AuAg2In (I-4m2)

The starting structure is a calculated one from the Alexandria database (agm003190928).

How was it computed?
The geometry is from r2SCAN (our DFT code, 500 eV cutoff) under symmetry constraints. Values from the hybrid HSE06 (our DFT code) follow a separate relaxation.

Computing times, on virtual CPUs of a shared Intel Xeon server
Method | k-points | One run
r2SCAN (our DFT code) | 13×13×13 | 2.4 min on 1 CPU
LAK (VASP) | 13×13×13 | not given
HSE06 (our DFT code) | 11×11×11 | 53 s on 12 CPUs
RPA@r2SCAN (VASP) | n/a | not given
One run is the wall time to compute the 4-atom cell from scratch, at fixed geometry with those k-points, plus any analysis of its bands, orbitals and charges, which differs between methods. The RPA's time for a cell covers about twenty starts of its program, on the primitive cell and several k-meshes, which count as one run.

The plasma energy is the unscreened one, from the bands' slopes on the Fermi surface, which was sampled on a fine grid of its own, and not on the k-mesh. It is not the plasmon's energy, which is shifted by transitions between bands. Among metals that have been measured, Drude fits to optical data mostly come within 10% of such values for simple and noble metals. They are up to about 40% lower for transition metals and their compounds, and lower still for strongly correlated ones. The mean over directions is a root mean square. Spin-orbit coupling can matter with Au: in tests on metals with 5d elements, it lowered the plasma energy by 5% typically and 17% at most. The resistivity is only the part that phonons cause in a perfect, ordered crystal, by the Boltzmann equation with harmonic phonons and no thermal expansion. In tests, half of 74 compounds measured 1.1 to 2 times r2SCAN's value, or 1.2 to 2.1 times PBEsol's, in part from their defects. A quarter measured more, carbides often several times as much, and a few about a third less than was computed. Spin-orbit coupling is left out, and can matter with Au: in tests with Ta, W, Re, Ir and Pt, leaving it out put the resistivity 4 to 36% low. The mean over directions is the inverse of the mean conductivity, and is near a polycrystal's value. HSE06 tends to make a metal's bands too wide and its moments too large, so a GGA is often nearer to measurement.

Where are the atoms?
The crystal is tetragonal (I-4m2). Its primitive cell in POSCAR format:
AuAg2In
1.0
-2.1321 2.1321 4.0349
2.1321 -2.1321 4.0349
2.1321 2.1321 -4.0349
Ag In Au
2 1 1
Direct
0 0 0
0.25 0.75 0.5
0.75 0.25 0.5
0.5 0.5 0

What is known of its stability?
At 0 K, r2SCAN finds no imaginary vibration in a supercell of 256 atoms. The RPA's numerical error is about 5 meV per atom in a crystal with a clear gap and 15 in one without, or at times three times that, so it doesn't resolve smaller differences. In RPA@r2SCAN (VASP), at the r2SCAN geometry, this crystal's formation energy from the elements is −0.107 eV/atom.

What does the calculation predict?
Method | Formation energy (eV/atom) | Volume per atom (Å³) | Resistivity from phonons at 300 K (mean over directions), in μΩ cm | Drude plasma energy (mean over directions), in eV
r2SCAN | −0.120 | 18.34 | 6.35 | 8.56
HSE06 | −0.134 | 18.55 | n/a | n/a

It has no band gap in r2SCAN. It has none in HSE06 either.